Relaxed structures from a DFT study of Fe on Ga's site in Ga2O3 (R-3c); neutral

They can include metastable forms, forms that only their symmetry keeps from distorting, and reference structures, such as a clean host or a free molecule. Many lattices were held, and may come from another functional.

A supercell with the defect (1 Fe, 31 Ga and 48 O atoms, net moment 5 μB), relaxed in r2SCAN:
80
Lattice="-4.9964 -8.6539 0 -9.9927 0 0 -4.9964 -2.8846 -8.9768" pbc="T T T"
Ga -14.989 -8.653 -8.68
Ga -9.997 -8.645 -8.689
Ga -12.481 -4.327 -8.689
Ga -7.499 -4.334 -8.689
O -14.008 -10.093 -7.853
O -9.001 -10.079 -7.866
O -16.725 -8.78 -7.853
O -11.733 -8.783 -7.853
O -14.233 -7.083 -7.853
O -9.236 -7.078 -7.855
O -11.507 -5.77 -7.857
O -6.51 -5.769 -7.854
O -14.219 -4.472 -7.865
O -9.235 -4.455 -7.855
O -11.735 -2.751 -7.852
O -6.757 -2.753 -7.866
Fe -4.996 -2.885 -7.057
Ga -12.492 -7.21 -7.028
Ga -7.495 -7.213 -7.028
Ga -9.991 -2.884 -7.028
Ga -17.483 -10.098 -6.433
Ga -12.491 -10.092 -6.433
Ga -14.993 -5.772 -6.433
Ga -9.993 -5.769 -6.437
O -15.742 -10.229 -5.609
O -10.762 -10.219 -5.592
O -13.251 -8.522 -5.609
O -8.255 -8.528 -5.613
O -15.974 -7.215 -5.608
O -10.977 -7.21 -5.609
O -13.249 -5.899 -5.613
O -8.252 -5.903 -5.611
O -10.75 -4.198 -5.611
O -5.757 -4.213 -5.593
O -13.46 -2.879 -5.592
O -8.475 -2.885 -5.612
Ga -14.989 -8.654 -4.781
Ga -9.994 -8.652 -4.781
Ga -12.488 -4.328 -4.781
Ga -7.497 -4.33 -4.78
Ga -12.492 -7.21 -4.193
Ga -7.495 -7.212 -4.193
Ga -9.992 -2.884 -4.193
Ga -4.996 -2.884 -4.205
O -6.511 -8.654 -3.367
O -11.51 -8.649 -3.361
O -14.231 -7.339 -3.366
O -9.235 -7.339 -3.368
O -11.733 -5.637 -3.367
O -6.74 -5.642 -3.36
O -9.01 -4.328 -3.369
O -4.013 -4.325 -3.366
O -11.727 -3.013 -3.36
O -6.735 -3.015 -3.365
O -9.235 -1.31 -3.366
O -4.241 -1.311 -3.365
Ga -9.993 -5.769 -2.539
Ga -4.995 -5.768 -2.543
Ga -7.494 -1.444 -2.543
Ga -2.499 -1.442 -2.543
Ga -9.994 -8.655 -1.951
Ga -12.49 -4.325 -1.951
Ga -7.493 -4.328 -1.951
Ga -14.989 -8.654 -1.947
O -13.247 -8.784 -1.12
O -8.254 -8.786 -1.128
O -10.75 -7.083 -1.122
O -5.757 -7.084 -1.121
O -13.473 -5.767 -1.127
O -8.478 -5.768 -1.121
O -10.75 -4.46 -1.123
O -5.753 -4.459 -1.122
O -8.252 -2.758 -1.128
O -3.257 -2.756 -1.121
O -10.974 -1.444 -1.119
O -5.979 -1.443 -1.12
Ga -12.488 -7.206 -0.298
Ga -7.501 -7.213 -0.298
Ga -9.989 -2.89 -0.298
Ga -4.996 -2.885 -0.295

A supercell with the defect (1 Fe, 63 Ga and 96 O atoms, net moment 5 μB), relaxed in r2SCAN:
160
Lattice="9.9927 -5.7693 -4.4884 0 11.5386 -4.4884 9.9927 5.7693 4.4884" pbc="T T T"
Fe 9.993 5.769 -7.056
Ga 9.989 2.883 -6.433
Ga 7.495 7.215 -6.433
Ga 12.494 7.209 -6.433
O 9.234 -1.571 -5.611
O 9.008 1.44 -5.609
O 6.735 2.754 -5.609
O 11.732 2.757 -5.613
O 9.233 4.443 -5.592
O 6.514 5.769 -5.613
O 11.522 5.775 -5.592
O 4.24 7.081 -5.611
O 9.223 7.091 -5.592
O 14.234 7.081 -5.61
O 6.736 8.787 -5.61
O 11.731 8.782 -5.613
Ga 9.993 0.002 -4.783
Ga 7.492 4.325 -4.779
Ga 12.494 4.326 -4.779
Ga 4.998 8.652 -4.783
Ga 9.992 8.657 -4.779
Ga 14.987 8.653 -4.783
Ga 9.988 -2.876 -4.201
Ga 7.493 1.441 -4.192
Ga 12.491 1.442 -4.194
Ga 4.996 5.77 -4.194
Ga 9.993 5.769 -4.204
Ga 14.991 5.769 -4.192
Ga 2.508 10.096 -4.201
Ga 7.494 10.098 -4.192
Ga 12.491 10.096 -4.194
Ga 17.482 10.088 -4.201
O 10.985 -4.309 -3.378
O 8.252 -3.016 -3.365
O 5.754 -1.311 -3.366
O 10.75 -1.31 -3.368
O 8.477 -0.001 -3.366
O 13.473 -0.001 -3.367
O 5.753 1.313 -3.366
O 10.75 1.314 -3.367
O 3.257 3.015 -3.368
O 8.249 3.011 -3.36
O 13.249 3.013 -3.367
O 5.978 4.328 -3.367
O 10.976 4.328 -3.363
O 15.972 4.326 -3.366
O 3.256 5.641 -3.367
O 8.253 5.638 -3.363
O 13.254 5.639 -3.36
O 5.756 7.341 -3.367
O 10.749 7.342 -3.363
O 15.748 7.342 -3.366
O 3.483 8.653 -3.368
O 8.475 8.659 -3.36
O 13.472 8.653 -3.367
O 18.471 8.654 -3.365
O 0.769 9.95 -3.378
O 5.754 9.967 -3.366
O 10.752 9.967 -3.367
O 15.745 9.965 -3.368
O 3.255 11.67 -3.365
O 8.253 11.669 -3.366
O 13.25 11.668 -3.367
O 18.225 11.668 -3.378
Ga 7.495 -1.442 -2.538
Ga 12.49 -1.444 -2.541
Ga 4.996 2.886 -2.54
Ga 9.993 2.887 -2.54
Ga 14.988 2.884 -2.54
Ga 2.497 7.213 -2.541
Ga 7.496 7.211 -2.54
Ga 12.489 7.21 -2.54
Ga 17.487 7.211 -2.538
Ga 4.997 11.538 -2.538
Ga 9.994 11.538 -2.54
Ga 14.991 11.539 -2.541
Ga 4.997 0.001 -1.95
Ga 14.986 -0.001 -1.952
Ga 2.499 4.33 -1.952
Ga 17.486 4.327 -1.95
Ga 7.495 12.98 -1.95
Ga 12.493 12.979 -1.952
Ga 9.992 0.001 -1.949
Ga 7.496 4.328 -1.948
Ga 12.49 4.328 -1.948
Ga 4.997 8.654 -1.949
Ga 9.992 8.653 -1.947
Ga 14.988 8.653 -1.949
O 4.015 -1.443 -1.123
O 9.01 -1.441 -1.121
O 14.005 -1.443 -1.122
O 1.742 -0.127 -1.121
O 6.736 -0.129 -1.122
O 11.733 -0.131 -1.123
O 16.727 -0.131 -1.128
O 4.24 1.573 -1.123
O 9.235 1.572 -1.121
O 14.231 1.572 -1.124
O 19.225 1.572 -1.121
O 1.516 2.888 -1.128
O 6.512 2.885 -1.121
O 11.508 2.884 -1.122
O 16.503 2.886 -1.123
O 4.238 4.198 -1.124
O 9.235 4.197 -1.12
O 14.231 4.197 -1.121
O 1.74 5.9 -1.123
O 6.736 5.899 -1.122
O 11.733 5.9 -1.12
O 16.728 5.898 -1.122
O 4.013 7.212 -1.123
O 9.009 7.212 -1.12
O 14.006 7.212 -1.121
O 6.736 8.524 -1.121
O 11.733 8.524 -1.122
O 4.24 10.226 -1.121
O 9.236 10.226 -1.121
O 14.232 10.227 -1.123
O 6.513 11.538 -1.122
O 11.509 11.538 -1.124
O 9.234 12.85 -1.123
O 6.736 14.552 -1.123
O 11.735 14.551 -1.128
O 9.011 15.863 -1.121
Ga 2.501 1.449 -0.298
Ga 7.495 1.443 -0.296
Ga 12.491 1.442 -0.297
Ga 17.48 1.442 -0.298
Ga 4.996 5.769 -0.297
Ga 9.993 5.769 -0.295
Ga 14.988 5.77 -0.296
Ga 7.494 10.095 -0.296
Ga 12.491 10.096 -0.297
Ga 9.997 14.417 -0.298
Ga 4.999 2.885 0.295
Ga 9.993 2.884 0.295
Ga 14.987 2.887 0.295
Ga 7.494 7.212 0.295
Ga 12.491 7.212 0.295
Ga 9.992 11.536 0.295
O 5.98 1.442 1.122
O 10.976 1.441 1.121
O 15.968 1.447 1.123
O 3.262 2.756 1.123
O 8.253 2.755 1.122
O 13.248 2.755 1.121
O 5.755 4.457 1.121
O 10.75 4.457 1.123
O 8.478 5.77 1.123
O 13.473 5.769 1.122
O 5.753 7.082 1.121
O 10.751 7.081 1.123
O 8.253 8.784 1.122
O 10.976 10.096 1.12
O 8.251 11.408 1.122
O 10.749 13.105 1.123
Ga 7.495 4.328 1.946
Ga 12.49 4.327 1.946
Ga 9.993 8.653 1.946
Ga 9.993 5.769 2.541

A supercell with the defect (1 Fe, 31 Ga and 48 O atoms, net moment 5 μB), relaxed in HSE06:
80
Lattice="-4.9859 -8.6358 0 -9.9717 0 0 -4.9859 -2.8786 -8.9693" pbc="T T T"
Ga -14.958 -8.635 -8.669
Ga -9.975 -8.628 -8.677
Ga -12.456 -4.318 -8.677
Ga -7.484 -4.324 -8.677
O -8.983 -10.057 -7.861
O -11.485 -5.758 -7.85
O -14.188 -4.463 -7.86
O -6.743 -2.748 -7.86
O -13.983 -10.072 -7.847
O -16.688 -8.759 -7.847
O -11.707 -8.762 -7.846
O -14.201 -7.071 -7.847
O -9.215 -7.065 -7.849
O -6.499 -5.756 -7.847
O -9.215 -4.444 -7.849
O -11.709 -2.748 -7.846
Ga -12.465 -7.195 -7.027
Ga -7.48 -7.197 -7.027
Ga -9.971 -2.878 -7.027
Fe -4.986 -2.879 -7.039
Ga -17.445 -10.075 -6.426
Ga -12.468 -10.071 -6.425
Ga -14.96 -5.763 -6.425
Ga -9.972 -5.757 -6.428
O -15.711 -10.205 -5.604
O -10.74 -10.196 -5.591
O -13.225 -8.507 -5.604
O -8.239 -8.512 -5.608
O -15.938 -7.2 -5.603
O -10.951 -7.195 -5.605
O -13.222 -5.885 -5.607
O -8.236 -5.888 -5.606
O -10.729 -4.192 -5.606
O -5.745 -4.205 -5.592
O -13.431 -2.873 -5.591
O -8.455 -2.88 -5.607
Ga -14.958 -8.636 -4.782
Ga -9.973 -8.633 -4.782
Ga -12.462 -4.319 -4.781
Ga -7.481 -4.32 -4.781
Ga -12.465 -7.196 -4.185
Ga -7.479 -7.197 -4.185
Ga -9.971 -2.878 -4.186
Ga -4.986 -2.878 -4.189
O -11.488 -8.633 -3.359
O -6.5 -8.636 -3.364
O -14.2 -7.322 -3.363
O -9.214 -7.321 -3.365
O -11.707 -5.627 -3.365
O -6.724 -5.631 -3.359
O -8.994 -4.319 -3.366
O -4.007 -4.316 -3.364
O -11.703 -3.004 -3.358
O -6.72 -3.006 -3.363
O -9.215 -1.309 -3.363
O -4.23 -1.31 -3.363
Ga -9.972 -5.757 -2.542
Ga -4.984 -5.757 -2.545
Ga -7.48 -1.441 -2.545
Ga -2.494 -1.438 -2.545
Ga -14.958 -8.636 -1.941
Ga -9.974 -8.636 -1.945
Ga -12.463 -4.316 -1.945
Ga -7.478 -4.32 -1.945
O -13.221 -8.764 -1.121
O -8.239 -8.766 -1.128
O -10.73 -7.07 -1.122
O -5.746 -7.071 -1.121
O -13.442 -5.754 -1.127
O -8.458 -5.758 -1.121
O -10.728 -4.448 -1.122
O -5.742 -4.447 -1.121
O -8.235 -2.755 -1.128
O -3.252 -2.753 -1.121
O -10.949 -1.44 -1.12
O -5.964 -1.44 -1.12
Ga -12.464 -7.191 -0.302
Ga -7.484 -7.199 -0.302
Ga -9.967 -2.882 -0.302
Ga -4.986 -2.879 -0.299

A supercell with the defect (1 Fe, 31 Ga and 48 O atoms, net moment 5 μB), relaxed in PBEsol:
80
Lattice="-5.0039 -8.667 0 -10.0078 0 0 -5.0039 -2.889 -8.9679" pbc="T T T"
Ga -15.012 -8.666 -8.662
Ga -10.013 -8.658 -8.673
Ga -12.5 -4.332 -8.672
Ga -7.51 -4.341 -8.672
O -9.015 -10.096 -7.859
O -14.242 -4.477 -7.856
O -6.765 -2.756 -7.858
O -14.026 -10.108 -7.846
O -16.751 -8.796 -7.845
O -11.752 -8.797 -7.844
O -14.257 -7.091 -7.845
O -9.251 -7.087 -7.847
O -11.522 -5.779 -7.849
O -6.518 -5.778 -7.846
O -9.25 -4.463 -7.847
O -11.754 -2.753 -7.844
Fe -5.004 -2.889 -7.07
Ga -12.512 -7.22 -7.029
Ga -7.507 -7.225 -7.029
Ga -10.005 -2.888 -7.029
Ga -17.511 -10.117 -6.417
Ga -12.506 -10.107 -6.416
Ga -15.018 -5.778 -6.416
Ga -10.008 -5.778 -6.422
O -15.764 -10.247 -5.603
O -10.776 -10.236 -5.586
O -13.271 -8.534 -5.603
O -8.267 -8.541 -5.609
O -16.001 -7.226 -5.602
O -10.996 -7.22 -5.603
O -13.268 -5.909 -5.608
O -8.263 -5.915 -5.605
O -10.765 -4.203 -5.606
O -5.766 -4.218 -5.587
O -13.483 -2.885 -5.586
O -8.488 -2.889 -5.607
Ga -15.012 -8.668 -4.785
Ga -10.009 -8.665 -4.785
Ga -12.508 -4.334 -4.785
Ga -7.508 -4.336 -4.784
Ga -12.511 -7.221 -4.18
Ga -7.506 -7.223 -4.18
Ga -10.007 -2.888 -4.181
Ga -5.004 -2.888 -4.2
O -11.526 -8.662 -3.357
O -6.519 -8.668 -3.364
O -14.254 -7.352 -3.362
O -9.249 -7.351 -3.365
O -11.753 -5.643 -3.364
O -6.753 -5.649 -3.355
O -9.022 -4.334 -3.366
O -4.017 -4.331 -3.363
O -11.745 -3.019 -3.355
O -6.745 -3.021 -3.361
O -9.251 -1.309 -3.362
O -4.249 -1.311 -3.361
Ga -5.003 -5.776 -2.55
Ga -7.505 -1.446 -2.55
Ga -2.504 -1.444 -2.55
Ga -10.008 -5.778 -2.545
Ga -15.012 -8.667 -1.935
Ga -10.009 -8.669 -1.942
Ga -12.51 -4.332 -1.942
Ga -7.504 -4.334 -1.942
O -13.265 -8.798 -1.119
O -8.264 -8.802 -1.127
O -10.764 -7.093 -1.122
O -5.766 -7.093 -1.12
O -13.496 -5.777 -1.125
O -8.494 -5.776 -1.12
O -10.766 -4.47 -1.122
O -5.76 -4.468 -1.121
O -8.264 -2.761 -1.128
O -3.261 -2.759 -1.12
O -10.992 -1.446 -1.117
O -5.99 -1.445 -1.119
Ga -12.505 -7.216 -0.306
Ga -7.514 -7.222 -0.306
Ga -10.005 -2.897 -0.306
Ga -5.004 -2.89 -0.304
